Computed properties of SnPtS4 (C2/m)

SnPtS4 was built from SnPtSe4 (C2/m; itself made from PtSe2 by substitution) by replacing Se by S.

How was it computed?
The geometry is from PBE+D3(BJ) (VASP, 450 eV cutoff) under symmetry constraints. Single-point runs followed with r2SCAN+rVV10 (VASP).

Computing times, on virtual CPUs of a shared server
Method | k-points | One run
PBE+D3(BJ) (VASP) | 10×10×6 | 2.9 min on 2 CPUs
r2SCAN+rVV10 (VASP) | 10×10×6 | 4.8 min on 6 CPUs
One run is the wall time to compute the 6-atom cell from scratch, at fixed geometry with those k-points, plus any analysis of its bands, orbitals and charges, which differs between methods.

Spin-orbit coupling is left out of the properties listed below, though the crystal holds Pt. The formation energy's elemental references include the S8 molecule. In PBE+D3(BJ), the conduction edge lies off the points of symmetry and was only roughly located, which at times puts the electron mass 10% or more off.

Where are the atoms?
data_SnPtS4
_symmetry_space_group_name_H-M 'C2/m'
_symmetry_Int_Tables_number 12
_cell_length_a 12.478
_cell_length_b 3.615
_cell_length_c 6.256
_cell_angle_alpha 90
_cell_angle_beta 119.64
_cell_angle_gamma 90
loop_
_atom_site_label
_atom_site_fract_x
_atom_site_fract_y
_atom_site_fract_z
S1 0.1204 0 0.4731
S2 0.3723 0 0.0622
Sn1 0 0 0
Pt1 0 0.5 0.5

Sn has 6 S at 2.56 to 2.57 Å; Pt has 6 S at 2.39 to 2.41 Å.

What does the calculation predict?
Band gap (eV): PBE+D3(BJ) gives 0.63, r2SCAN+rVV10 gives 0.77
Formation energy (eV/atom): PBE+D3(BJ) gives −0.501
Volume per atom (Å³): PBE+D3(BJ) gives 20.44
Harmonic-mean electron mass (m_e): PBE+D3(BJ) gives 0.412

In PBE+D3(BJ) the gap is indirect; the valence edge is mainly S p; the conduction edge is mainly Pt d and S p.